Relaxed structures: Ta5Pd

Films of Ta5Pd were cut with (110) or (101) faces. Each has the bulk's composition, and bare surfaces. Indices refer to the conventional cell of the ordered crystal (P4/mmm). On the cubic axes of the simpler crystal in which Pd and Ta aren't told apart, (110) is of the type {110} and (101) is of the type {310}. The in-plane lattice was held at the bulk's, and all atoms relaxed.

Ta5Pd (P4/mmm), relaxed in r2SCAN+rVV10:
{"group": "P4/mmm", "cell": {"a": 3.288, "c": 9.621}, "sites": [["Pd", "1d", 0.5, 0.5, 0.5], ["Ta", "1a", 0, 0, 0], ["Ta", "2g", 0, 0, 0.3346], ["Ta", "2h", 0.5, 0.5, 0.1709]]}

The (110) surface of Ta5Pd (P4/mmm), 9.3 Å film, relaxed in r2SCAN+rVV10:
24
Lattice="9.6224 0 0 0 4.65 0 0 0 19.9615" pbc="T T F"
Ta 0 2.325 6.538
Ta 1.619 0 6.566
Pd 4.811 0 6.628
Ta 8.003 0 6.566
Ta 3.153 2.325 6.582
Ta 6.47 2.325 6.582
Ta 0 0 8.812
Ta 3.219 0 8.784
Ta 6.404 0 8.784
Ta 1.637 2.325 8.828
Ta 7.986 2.325 8.828
Pd 4.811 2.325 8.907
Ta 1.637 0 11.134
Pd 4.811 0 11.054
Ta 7.986 0 11.134
Ta 0 2.325 11.15
Ta 3.219 2.325 11.178
Ta 6.404 2.325 11.178
Pd 4.811 2.325 13.333
Ta 0 0 13.424
Ta 3.153 0 13.379
Ta 6.47 0 13.379
Ta 1.619 2.325 13.395
Ta 8.003 2.325 13.395

The (101) surface of Ta5Pd (P4/mmm), 12.4 Å film, relaxed in r2SCAN:
24
Lattice="10.2055 0 0 0 3.2976 0 0 0 24.3894" pbc="T T F"
Ta 1.132 1.649 6.673
Ta 6.161 0 6.775
Ta 9.259 0 7.486
Pd 4.021 1.649 7.488
Ta 1.971 0 8.587
Ta 7.108 1.649 8.573
Ta 4.945 0 9.536
Ta 10.144 1.649 9.591
Ta 8.071 0 10.677
Pd 2.91 1.649 10.734
Ta 5.95 1.649 11.642
Ta 0.871 0 11.707
Ta 3.959 0 12.682
Ta 9.086 1.649 12.747
Ta 6.966 0 13.713
Pd 1.92 1.649 13.656
Ta 4.892 1.649 14.798
Ta 10.091 0 14.853
Ta 2.859 0 15.803
Ta 7.928 1.649 15.816
Ta 5.777 0 16.903
Pd 0.81 1.649 16.901
Ta 8.875 0 17.615
Ta 3.699 1.649 17.716

The (101) surface of Ta5Pd (P4/mmm), 12.4 Å film, relaxed in PBEsol:
24
Lattice="10.1109 0 0 0 3.2818 0 0 0 24.3894" pbc="T T F"
Ta 1.132 1.641 6.697
Ta 6.122 0 6.789
Ta 9.179 0 7.516
Pd 3.993 1.641 7.498
Ta 1.973 0 8.604
Ta 7.048 1.641 8.594
Ta 4.907 0 9.542
Ta 10.062 1.641 9.604
Ta 7.997 0 10.688
Pd 2.893 1.641 10.728
Ta 5.895 1.641 11.641
Ta 0.866 0 11.708
Ta 3.92 0 12.682
Ta 9.002 1.641 12.748
Ta 6.899 0 13.702
Pd 1.893 1.641 13.661
Ta 9.99 0 14.848
Ta 4.835 1.641 14.786
Ta 2.813 0 15.786
Ta 7.848 1.641 15.795
Ta 5.718 0 16.874
Pd 0.793 1.641 16.891
Ta 8.775 0 17.6
Ta 3.653 1.641 17.692

The (101) surface of Ta5Pd (P4/mmm), 12.4 Å film, relaxed in r2SCAN+rVV10:
24
Lattice="10.1686 0 0 0 3.2881 0 0 0 24.3894" pbc="T T F"
Ta 1.14 1.644 6.682
Ta 6.14 0 6.779
Ta 9.227 0 7.495
Pd 4.005 1.644 7.496
Ta 1.97 0 8.602
Ta 7.082 1.644 8.581
Ta 4.926 0 9.543
Ta 10.108 1.644 9.597
Ta 8.04 0 10.678
Pd 2.902 1.644 10.737
Ta 5.929 1.644 11.645
Ta 0.87 0 11.707
Ta 3.944 0 12.682
Ta 9.052 1.644 12.744
Ta 6.941 0 13.711
Pd 1.911 1.644 13.652
Ta 10.056 0 14.847
Ta 4.873 1.644 14.793
Ta 2.843 0 15.788
Ta 7.9 1.644 15.808
Ta 5.755 0 16.895
Pd 0.808 1.644 16.893
Ta 8.842 0 17.61
Ta 3.673 1.644 17.707
